Crystal record: InGaS2 (I222)

This crystal was modelled from InGaTe2 (I222; itself made from InTe by substitution) by replacing Te by S.

Method
GPAW relaxed the cell in PBEsol, with GPAW's PBE PAW data sets, plane waves to 550 eV, Gaussian smearing of 0.02 eV. A copy was also relaxed with the machine-learned potential PET-MAD-S 1.6.

Computing times, on virtual CPUs of a shared server
Method | k-points | One run
PBEsol (GPAW) | 5×5×5 | 2.2 min on 2 CPUs
PET-MAD-S 1.6 | n/a | under 1 s on 1 CPU
One run is the wall time to compute the 8-atom cell from scratch, at fixed geometry with those k-points, plus any analysis of its bands, orbitals and charges, which differs between methods.

A machine-learned potential finds that this structure, once disturbed, distorts and gains at least 26 meV per atom. The formation energy's elemental references include the S8 molecule.

Structure
data_InGaS2
_symmetry_space_group_name_H-M 'I222'
_symmetry_Int_Tables_number 23
_cell_length_a 6.271
_cell_length_b 7.477
_cell_length_c 7.524
_cell_angle_alpha 90
_cell_angle_beta 90
_cell_angle_gamma 90
loop_
_atom_site_label
_atom_site_fract_x
_atom_site_fract_y
_atom_site_fract_z
Ga1 0.5 0 0
Ga2 0 0 0.5
In1 0 0 0
In2 0 0.5 0
S1 0.2304 0.1728 0.3302

Properties
Method | Formation energy (eV/atom) | Volume per atom (Å³)
PBEsol | −0.467 | 22.05
PET-MAD-S 1.6 | −0.576 | 23.37

It has no band gap in PBEsol.

Stability
At 0 K, PET-MAD-S 1.6 finds it unstable, with imaginary vibration at the zone centre (down to 54i cm⁻¹).